Computed properties of Ge8Se7Te (C2/m)

The starting structure is that of GeSe (Fm-3m), with 1/8 of the Se replaced by Te in one ordered arrangement.

We optimised the atoms and lattice with plane-wave r2SCAN in VASP, keeping the symmetry. For comparison we relaxed it with PBEsol (GPAW) and the machine-learned potential PET-OMAD-S.

Computing times, on virtual CPUs of a shared AMD EPYC server
Method | k-points | One run
r2SCAN (VASP) | 5×5×5 | not given
r2SCAN (GPAW) | 5×5×5 | 9.9 min on 8 CPUs
PBEsol (GPAW) | 5×5×5 | 6.5 min on 4 CPUs
r2SCAN+rVV10 (VASP) | 5×5×5 | not given
PET-OMAD-S | n/a | under 1 s on 1 CPU
One run is the wall time to compute the 16-atom cell from scratch, at fixed geometry with those k-points, plus any analysis of its bands, orbitals and charges, which differs between methods.

A machine-learned potential finds that this structure, once disturbed, distorts and gains at least 22 meV per atom.

Formation energy (eV/atom): r2SCAN gives −0.113, PBEsol gives −0.225, PET-OMAD-S gives −0.215
Volume per atom (Å³): r2SCAN gives 22.70, PBEsol gives 21.95, PET-OMAD-S gives 22.01
Bulk modulus (GPa): PET-OMAD-S gives 61

It has no band gap in r2SCAN.

At 0 K, PET-OMAD-S finds it unstable, with imaginary vibration at the zone centre (down to 85i cm⁻¹).

The crystal is monoclinic (C2/m). Its primitive cell in POSCAR format:
Ge8Se7Te
1.0
6.9335 -4.0007 0.002
6.9335 4.0007 0.002
-2.3093 0 6.5446
Ge Se Te
8 7 1
Direct
0.6158 0.1289 0.7449
0.1289 0.6158 0.7449
0.3745 0.3745 0.2462
0.873 0.873 0.2591
0.127 0.127 0.7409
0.6255 0.6255 0.7538
0.8711 0.3842 0.2551
0.3842 0.8711 0.2551
0.2505 0.7495 0.5
0.7495 0.2505 0.5
0.5 0.5 0
0.7519 0.7519 0.5127
0.2481 0.2481 0.4873
0.5 0 0
0 0.5 0
0 0 0